Relaxed structures: Zn2SSe

In Zn2SSe, one Zn atom in 14 (next to 3 S and 1 Se) was replaced by Li, Mg or In. All runs used one cell of 28 atoms, in which the atoms and the lattice relaxed.

Li substituting for Zn (next to 3 S and 1 Se) in Zn2SSe (R3m), 1 in 14, relaxed in PBEsol (VASP):
{"group": "R3", "cell": {"a": 10.252, "c": 19.179}, "sites": [["Li", "3a", 0, 0, 0.9356], ["S", "3a", 0, 0, 0.3031], ["S", "9b", 0.0489, 0.8045, 0.9703], ["S", "9b", 0.1402, 0.4287, 0.3024], ["Se", "3a", 0, 0, 0.8052], ["Se", "9b", 0.0501, 0.8113, 0.472], ["Se", "9b", 0.1435, 0.4293, 0.8044], ["Zn", "3a", 0, 0, 0.4235], ["Zn", "9b", 0.0445, 0.8058, 0.6004], ["Zn", "9b", 0.0484, 0.8074, 0.089], ["Zn", "9b", 0.1447, 0.4278, 0.9329], ["Zn", "9b", 0.1449, 0.4327, 0.4228]]}

Mg substituting for Zn (next to 3 S and 1 Se) in Zn2SSe (R3m), 1 in 14, relaxed in PBEsol (VASP):
{"group": "R3", "cell": {"a": 10.332, "c": 19.129}, "sites": [["Mg", "3a", 0, 0, 0.2192], ["S", "3a", 0, 0, 0.589], ["S", "9b", 0.0498, 0.8017, 0.2568], ["S", "9b", 0.1407, 0.4282, 0.5882], ["Se", "3a", 0, 0, 0.0859], ["Se", "9b", 0.0493, 0.8113, 0.7572], ["Se", "9b", 0.1434, 0.4291, 0.0895], ["Zn", "3a", 0, 0, 0.7105], ["Zn", "9b", 0.0448, 0.8097, 0.8851], ["Zn", "9b", 0.0483, 0.8075, 0.378], ["Zn", "9b", 0.1415, 0.4275, 0.7095], ["Zn", "9b", 0.144, 0.4312, 0.2175]]}
